Computed properties of Zn4Pt2GaSi (P-6m2)

This crystal was derived from Mg4Pt2GaSi (P-6m2) by replacing Mg by Zn.

Our DFT code relaxed the cell in r2SCAN, with our DFT code's soft PAW datasets, plane waves to 500 eV, Gaussian smearing of 0.1 eV. A copy was also relaxed with the hybrid HSE06 (our DFT code) and PBEsol (our DFT code).

Computing times, on virtual CPUs of a shared Intel Xeon server
Method | k-points | One run
r2SCAN (our DFT code) | 10×10×4 | 2 min on 1 CPU
PBEsol (our DFT code) | 10×10×4 | 1.7 min on 1 CPU
r2SCAN-L (VASP) | 10×10×4 | not given
r2SCAN+rVV10+SOC (our DFT code) | 10×10×4 | 2.7 min on 2 CPUs
HSE06 (our DFT code) | 8×8×3 | 1.9 min on 4 CPUs
HISS (our DFT code) | 8×8×3 | 98 s on 4 CPUs
One run is the wall time to compute the 8-atom cell from scratch, at fixed geometry with those k-points, plus any analysis of its bands, orbitals and charges, which differs between methods.

The resistivity is only the part that phonons cause in a perfect, ordered crystal, by the Boltzmann equation with harmonic phonons and no thermal expansion. In tests, half of 74 compounds measured 1.1 to 2 times r2SCAN's value, or 1.2 to 2.1 times PBEsol's, in part from their defects. A quarter measured more, carbides often several times as much, and a few about a third less than was computed. Spin-orbit coupling is left out, and can matter with Pt: in tests with Ta, W, Re, Ir and Pt, leaving it out put the resistivity 4 to 36% low. The mean over directions is the inverse of the mean conductivity, and is near a polycrystal's value. HSE06 tends to make a metal's bands too wide and its moments too large, so a GGA is often nearer to measurement.

Hexagonal, P-6m2 (No. 187), with a = 4.198 Å, c = 8.027 Å
Zn 2i (2/3, 1/3, 0.323), 2g (0, 0, 0.168)
Si 1d (1/3, 2/3, 1/2)
Ga 1c (1/3, 2/3, 0)
Pt 1e (2/3, 1/3, 0), 1b (0, 0, 1/2)

Property | Method and value
Formation energy (eV/atom) | r2SCAN gives −0.420, HSE06 gives −0.506, PBEsol gives −0.396
Volume per atom (Å³) | r2SCAN gives 15.31, HSE06 gives 15.48, PBEsol gives 15.13
Resistivity from phonons at 300 K (mean over directions), in μΩ cm | r2SCAN gives 11.1, PBEsol gives 13.1
Bulk modulus (GPa) | PBEsol gives 143

It has no band gap in r2SCAN. It has none in HSE06 or HISS either.

At 0 K, r2SCAN finds no imaginary vibration in a supercell of 256 atoms, though the machine-learned potential PET-OMAD-S finds it unstable, with imaginary vibration at the zone centre (down to 30i cm⁻¹).